CaMgAu2Al (I-4m2)

The starting structure is a calculated one from the Alexandria database (agm005022202).

Method
r2SCAN: meta-GGA DFT (our DFT code), gave the structure
PBEsol: plane-wave DFT (our DFT code), relaxed for itself

Computing times, on virtual CPUs of a shared AMD EPYC server
Method | k-points | One run
r2SCAN (our DFT code) | 9×9×9 | 62 s on 1 CPU
PBEsol (our DFT code) | 9×9×9 | 36 s on 1 CPU
r2SCAN+SOC (VASP) | 9×9×9 | not given
HSE06 (our DFT code) | 7×7×7 | 60 s on 4 CPUs
HSEsol (our DFT code) | 7×7×7 | 54 s on 4 CPUs
One run is the wall time to compute the 5-atom cell from scratch, at fixed geometry with those k-points, plus any analysis of its bands, orbitals and charges, which differs between methods.

The plasma energy is the unscreened one, from the bands' slopes on the Fermi surface, which was sampled on a fine grid of its own, and not on the k-mesh. It is not the plasmon's energy, which is shifted by transitions between bands. Among metals that have been measured, Drude fits to optical data mostly come within 10% of such values for simple and noble metals. They are up to about 40% lower for transition metals and their compounds, and lower still for strongly correlated ones. The mean over directions is a root mean square. Spin-orbit coupling can matter with Au: in tests on metals with 5d elements, it lowered the plasma energy by 5% typically and 17% at most. The resistivity is only the part that phonons cause in a perfect, ordered crystal, by the Boltzmann equation with harmonic phonons and no thermal expansion. In tests, half of 74 compounds measured 1.1 to 2 times r2SCAN's value, or 1.2 to 2.1 times PBEsol's, in part from their defects. A quarter measured more, carbides often several times as much, and a few about a third less than was computed. Spin-orbit coupling is left out, and can matter with Au: in tests with Ta, W, Re, Ir and Pt, leaving it out put the resistivity 4 to 36% low. The mean over directions is the inverse of the mean conductivity, and is near a polycrystal's value.

Structure
The crystal is tetragonal (I-4m2). Its primitive cell in extended XYZ format, in Å:
5
Lattice="0 -4.2313 0 -4.2313 0 0 2.1156 -2.1156 -5.9109" pbc="T T T"
Mg 0 -2.116 -2.955
Al -2.116 -4.231 -2.955
Ca 0 0 0
Au -2.116 -2.116 -1.376
Au 0 -4.231 -4.535

Properties
Formation energy (eV/atom): r2SCAN gives −0.665, PBEsol gives −0.618
Volume per atom (Å³): r2SCAN gives 21.17, PBEsol gives 20.84
Resistivity from phonons at 300 K (mean over directions), in μΩ cm: r2SCAN gives 14.3, PBEsol gives 13.1
Drude plasma energy (mean over directions), in eV: r2SCAN gives 5.97, PBEsol gives 5.97

It has no band gap in r2SCAN. It has none in HSE06 or HSEsol either.

Stability
At 0 K, r2SCAN finds no imaginary vibration in a supercell of 135 atoms.